Relaxed structures: TiTaWCo9

A uniaxial stress strained TiTaWCo9 along [0001]. Positive strain is tensile. The atoms and the rest of the lattice relaxed, so that the only stress is the imposed one.

TiTaWCo9 (P3m1), relaxed in PBEsol (VASP):
{"group": "P3m1", "cell": {"a": 5.024, "c": 6.153}, "sites": [["Co", "3d", 0.1654, 0.3308, 0.3306], ["Co", "3d", 0.3338, 0.1669, 0.6657], ["Co", "3d", 0.5013, 0.0026, 0.0035], ["Ta", "1b", "1/3", "2/3", 0.6665], ["Ti", "1a", 0, 0, 0.9986], ["W", "1c", "2/3", "1/3", 0.3354]]}

TiTaWCo9 (P3m1), -2.4% uniaxial strain along [0001], relaxed in r2SCAN (VASP):
{"group": "P3m1", "cell": {"a": 5.072, "c": 6.031}, "sites": [["Co", "3d", 0.1652, 0.3304, 0.3306], ["Co", "3d", 0.3338, 0.1669, 0.666], ["Co", "3d", 0.5014, 0.0028, 0.0033], ["Ta", "1b", "1/3", "2/3", 0.6663], ["Ti", "1a", 0, 0, 0.9986], ["W", "1c", "2/3", "1/3", 0.3353]]}

TiTaWCo9 (P3m1), -2.4% uniaxial strain along [0001], relaxed in PBEsol (VASP):
{"group": "P3m1", "cell": {"a": 5.051, "c": 6.005}, "sites": [["Co", "3d", 0.1651, 0.3301, 0.3304], ["Co", "3d", 0.3335, 0.1668, 0.6664], ["Co", "3d", 0.5014, 0.0028, 0.0032], ["Ta", "1b", "1/3", "2/3", 0.6659], ["Ti", "1a", 0, 0, 0.9989], ["W", "1c", "2/3", "1/3", 0.3356]]}

TiTaWCo9 (P3m1), -1.2% uniaxial strain along [0001], relaxed in r2SCAN (VASP):
{"group": "P3m1", "cell": {"a": 5.058, "c": 6.105}, "sites": [["Co", "3d", 0.1654, 0.3307, 0.3307], ["Co", "3d", 0.3339, 0.167, 0.6657], ["Co", "3d", 0.5014, 0.0027, 0.0034], ["Ta", "1b", "1/3", "2/3", 0.6666], ["Ti", "1a", 0, 0, 0.9985], ["W", "1c", "2/3", "1/3", 0.3352]]}

TiTaWCo9 (P3m1), -1.2% uniaxial strain along [0001], relaxed in PBEsol (VASP):
{"group": "P3m1", "cell": {"a": 5.037, "c": 6.079}, "sites": [["Co", "3d", 0.1652, 0.3305, 0.3305], ["Co", "3d", 0.3337, 0.1668, 0.6661], ["Co", "3d", 0.5013, 0.0027, 0.0033], ["Ta", "1b", "1/3", "2/3", 0.6662], ["Ti", "1a", 0, 0, 0.9988], ["W", "1c", "2/3", "1/3", 0.3354]]}

TiTaWCo9 (P3m1), +1.2% uniaxial strain along [0001], relaxed in r2SCAN (VASP):
{"group": "P3m1", "cell": {"a": 5.033, "c": 6.253}, "sites": [["Co", "3d", 0.1656, 0.3312, 0.3309], ["Co", "3d", 0.3341, 0.167, 0.6651], ["Co", "3d", 0.5013, 0.0025, 0.0038], ["Ta", "1b", "1/3", "2/3", 0.6672], ["Ti", "1a", 0, 0, 0.9982], ["W", "1c", "2/3", "1/3", 0.335]]}

TiTaWCo9 (P3m1), +1.2% uniaxial strain along [0001], relaxed in PBEsol (VASP):
{"group": "P3m1", "cell": {"a": 5.012, "c": 6.227}, "sites": [["Co", "3d", 0.1655, 0.3311, 0.3307], ["Co", "3d", 0.3339, 0.167, 0.6654], ["Co", "3d", 0.5012, 0.0025, 0.0038], ["Ta", "1b", "1/3", "2/3", 0.6668], ["Ti", "1a", 0, 0, 0.9985], ["W", "1c", "2/3", "1/3", 0.3353]]}

TiTaWCo9 (P3m1), +2.4% uniaxial strain along [0001], relaxed in r2SCAN (VASP):
{"group": "P3m1", "cell": {"a": 5.022, "c": 6.327}, "sites": [["Co", "3d", 0.1657, 0.3314, 0.331], ["Co", "3d", 0.3341, 0.1671, 0.6647], ["Co", "3d", 0.5012, 0.0025, 0.0041], ["Ta", "1b", "1/3", "2/3", 0.6676], ["Ti", "1a", 0, 0, 0.998], ["W", "1c", "2/3", "1/3", 0.335]]}

TiTaWCo9 (P3m1), +2.4% uniaxial strain along [0001], relaxed in PBEsol (VASP):
{"group": "P3m1", "cell": {"a": 5.001, "c": 6.3}, "sites": [["Co", "3d", 0.1657, 0.3313, 0.3308], ["Co", "3d", 0.334, 0.167, 0.6649], ["Co", "3d", 0.5012, 0.0024, 0.0041], ["Ta", "1b", "1/3", "2/3", 0.6671], ["Ti", "1a", 0, 0, 0.9983], ["W", "1c", "2/3", "1/3", 0.3353]]}

TiTaWCo9 (P3m1), +2.4% uniaxial strain along [0001], other dimensions held, relaxed in r2SCAN (VASP):
{"group": "P3m1", "cell": {"a": 5.045, "c": 6.327}, "sites": [["Co", "3d", 0.1657, 0.3315, 0.3311], ["Co", "3d", 0.3343, 0.1671, 0.6645], ["Co", "3d", 0.5013, 0.0026, 0.0041], ["Ta", "1b", "1/3", "2/3", 0.6676], ["Ti", "1a", 0, 0, 0.998], ["W", "1c", "2/3", "1/3", 0.3349]]}

TiTaWCo9 (P3m1), +2.4% uniaxial strain along [0001], other dimensions held, relaxed in PBEsol (VASP):
{"group": "P3m1", "cell": {"a": 5.024, "c": 6.3}, "sites": [["Co", "3d", 0.1657, 0.3314, 0.3309], ["Co", "3d", 0.3342, 0.1671, 0.6647], ["Co", "3d", 0.5013, 0.0025, 0.0041], ["Ta", "1b", "1/3", "2/3", 0.6672], ["Ti", "1a", 0, 0, 0.9983], ["W", "1c", "2/3", "1/3", 0.3352]]}
